Computed properties of CaMgTl2BrCl5 (P1)

CaMgTl2BrCl5 was built from SrMgTl2Cl6 (R-3) by replacing Sr by Ca, then replacing 16.7% of the Cl by Br in an ordered pattern.

Our DFT code relaxed the cell in PBEsol, with our DFT code's soft PAW datasets, plane waves to 420 eV, Gaussian smearing of 0.02 eV. That geometry also served for G0W0@PBEsol (VASP). A copy was also relaxed with the machine-learned potential MACE-MPA-0.

Computing times, on virtual CPUs of a shared AMD EPYC server
Method | k-points | One run
PBEsol (our DFT code) | 5×5×5 | 92 s on 1 CPU
r2SCAN (our DFT code) | 5×5×5 | 80 s on 1 CPU
HSE06 (our DFT code) | 3×3×3 | 72 s on 1 CPU
DSH (our DFT code) | 3×3×3 | 2 min on 1 CPU
G0W0@PBEsol (VASP) | 2×2×2 | not given
evGW@r2SCAN (VASP) | 2×2×2 | not given
MACE-MPA-0 | n/a | under 1 s on 1 CPU
One run is the wall time to compute the 10-atom cell from scratch, at fixed geometry with those k-points, plus any analysis of its bands, orbitals and charges, which differs between methods. One run of DSH (our DFT code) leaves out the run for its permittivity.

The G0W0@PBEsol gap is rough, as its basis and k-mesh aren't fully converged. Spin-orbit coupling is left out of the properties listed below, though the crystal holds Tl. The formation energy's elemental references include the Br2 molecule.

The crystal is triclinic (P1). Its primitive cell in extended XYZ format, in Å:
10
Lattice="3.5147 2.0266 5.7436 -3.8223 1.8701 5.9959 -0.2899 -4.205 5.9842" pbc="T T T"
Mg -0.239 -0.116 8.816
Br -2.173 -1.289 10.31
Cl 1.555 0.995 7.438
Cl 1.382 -0.594 10.617
Cl -1.951 0.304 7.086
Cl -0.807 2.032 9.896
Cl 0.233 -2.318 7.806
Ca 3.456 1.993 5.797
Tl -0.206 -0.08 4.407
Tl -0.425 -0.286 13.327

Method | Band gap (eV) | Formation energy (eV/atom) | Volume per atom (Å³) | Bulk modulus (GPa)
PBEsol | 3.63 | −1.680 | 26.62 | 31
G0W0@PBEsol | 5.39 | n/a | n/a | n/a
MACE-MPA-0 | n/a | −1.759 | 28.47 | n/a

In PBEsol the gap is nearly direct; the valence edge is mainly Br p, Cl p and Tl s; the conduction edge is mainly Tl p. evGW@r2SCAN tends to overestimate gaps. The self-consistent evGW@r2SCAN in the program VASP gives a band gap of 6.39 eV.

At 0 K, PBEsol finds a vibration that is very soft or unstable.